Orthorhombic Sc2Ti2BiSb from first principles

Sc2Ti2BiSb was modelled from Zr2Ti2BiSb (I4mm) by replacing Zr by Sc, then rearranging the Sb and Bi atoms into a pattern of space group Cmmm.

r2SCAN: meta-GGA DFT (our DFT code), gave the structure
HSE06: hybrid DFT (our DFT code), at the r2SCAN geometry
PBEsol: plane-wave DFT (our DFT code), relaxed for itself
MACE-MPA-0: machine-learned potential, relaxed for itself

Computing times, on virtual CPUs of a shared AMD EPYC server
Method | k-points | One run
r2SCAN (our DFT code) | 6×6×6 | 2.1 min on 1 CPU
r2SCAN (VASP) | 6×6×6 | not given
PBEsol (our DFT code) | 6×6×6 | 72 s on 1 CPU
r2SCAN+SOC (our DFT code) | 6×6×6 | 2.1 min on 8 CPUs
HSE06 (our DFT code) | 6×6×6 | 96 s on 12 CPUs
MACE-MPA-0 | n/a | under 1 s on 1 CPU
One run is the wall time to compute the 12-atom cell from scratch, at fixed geometry with those k-points, plus any analysis of its bands, orbitals and charges, which differs between methods.

HSE06 tends to make a metal's bands too wide and its moments too large, so a GGA is often nearer to measurement. The density of states is a broadened average over interpolated bands, and can be 20% or more from the value at the Fermi level itself. The k-mesh alone can make changes of about 3% in the density of states, so its trend here is hardly resolved.

The crystal is orthorhombic (Cmmm). Its primitive cell in POSCAR format:
Sc2Ti2BiSb
1.0
-4.0766 4.0766 0
-4.0761 -4.0761 0
2.0381 2.0381 7.7695
Ti Sc Sb Bi
4 4 2 2
Direct
0.7447 0.4184 0.3464
0.2553 0.928 0.3464
0.7447 0.928 0.3464
0.2553 0.4184 0.3464
0 0.0017 0.0033
0.5 0.4989 0.9978
0 0.3447 0.6895
0.5 0.8475 0.695
0.5 0.0391 0.0781
0.5 0.3073 0.6147
0 0.5389 0.0778
0 0.8075 0.615

Property | r2SCAN | HSE06 | PBEsol | MACE-MPA-0
Formation energy (eV/atom) | −0.648 | n/a | −0.612 | −0.561
Volume per atom (Å³) | 21.52 | n/a | 20.84 | 21.54
Density of states within 0.4 eV of E_F (states/eV per atom) | 1.07 | 0.85 | 1.12 | n/a

It has no band gap in r2SCAN, and the states at the Fermi level are mainly Ti d and Sc d. It has none in HSE06 either.

At 0 K, PBEsol finds it unstable, with imaginary vibration at the zone centre (down to 42i cm⁻¹).